Relaxed structures: MgIr2Al

In MgIr2Al, every Ir atom was replaced by Sc, Rh or Lu. Each began in the structure of MgIr2Al, and the atoms and the lattice relaxed within its symmetry.

MgIr2Al (Fm-3m), relaxed in PBEsol (VASP):
{"group": "Fm-3m", "cell": {"a": 6.051}, "sites": [["Al", "4b", 0, 0, 0.5], ["Ir", "8c", 0.25, 0.25, 0.25], ["Mg", "4a", 0, 0, 0]]}

MgIr2Al (Fm-3m), relaxed in PBE (Quantum ESPRESSO):
{"group": "Fm-3m", "cell": {"a": 6.103}, "sites": [["Al", "4b", 0, 0, 0.5], ["Ir", "8c", 0.25, 0.25, 0.25], ["Mg", "4a", 0, 0, 0]]}

MgIr2Al (Fm-3m), relaxed in PW91 (SIESTA):
{"group": "Fm-3m", "cell": {"a": 6.118}, "sites": [["Al", "4b", 0, 0, 0.5], ["Ir", "8c", 0.25, 0.25, 0.25], ["Mg", "4a", 0, 0, 0]]}

MgSc2Al (Fm-3m), relaxed in PBEsol (VASP):
{"group": "Fm-3m", "cell": {"a": 6.873}, "sites": [["Al", "4b", 0, 0, 0.5], ["Mg", "4a", 0, 0, 0], ["Sc", "8c", 0.25, 0.25, 0.25]]}

MgSc2Al (Fm-3m), relaxed in PW91 (SIESTA):
{"group": "Fm-3m", "cell": {"a": 6.945}, "sites": [["Al", "4b", 0, 0, 0.5], ["Mg", "4a", 0, 0, 0], ["Sc", "8c", 0.25, 0.25, 0.25]]}

MgRh2Al (Fm-3m), relaxed in PBEsol (VASP):
{"group": "Fm-3m", "cell": {"a": 6.03}, "sites": [["Al", "4b", 0, 0, 0.5], ["Mg", "4a", 0, 0, 0], ["Rh", "8c", 0.25, 0.25, 0.25]]}

MgRh2Al (Fm-3m), relaxed in PBE (Quantum ESPRESSO):
{"group": "Fm-3m", "cell": {"a": 6.095}, "sites": [["Al", "4b", 0, 0, 0.5], ["Mg", "4a", 0, 0, 0], ["Rh", "8c", 0.25, 0.25, 0.25]]}

MgRh2Al (Fm-3m), relaxed in PW91 (SIESTA):
{"group": "Fm-3m", "cell": {"a": 6.112}, "sites": [["Al", "4b", 0, 0, 0.5], ["Mg", "4a", 0, 0, 0], ["Rh", "8c", 0.25, 0.25, 0.25]]}

MgLu2Al (Fm-3m), relaxed in PBEsol (VASP):
{"group": "Fm-3m", "cell": {"a": 7.107}, "sites": [["Al", "4b", 0, 0, 0.5], ["Lu", "8c", 0.25, 0.25, 0.25], ["Mg", "4a", 0, 0, 0]]}

MgLu2Al (Fm-3m), relaxed in r2SCAN (VASP):
{"group": "Fm-3m", "cell": {"a": 7.164}, "sites": [["Al", "4b", 0, 0, 0.5], ["Lu", "8c", 0.25, 0.25, 0.25], ["Mg", "4a", 0, 0, 0]]}

MgLu2Al (Fm-3m), relaxed in PW91 (SIESTA):
{"group": "Fm-3m", "cell": {"a": 7.182}, "sites": [["Al", "4b", 0, 0, 0.5], ["Lu", "8c", 0.25, 0.25, 0.25], ["Mg", "4a", 0, 0, 0]]}
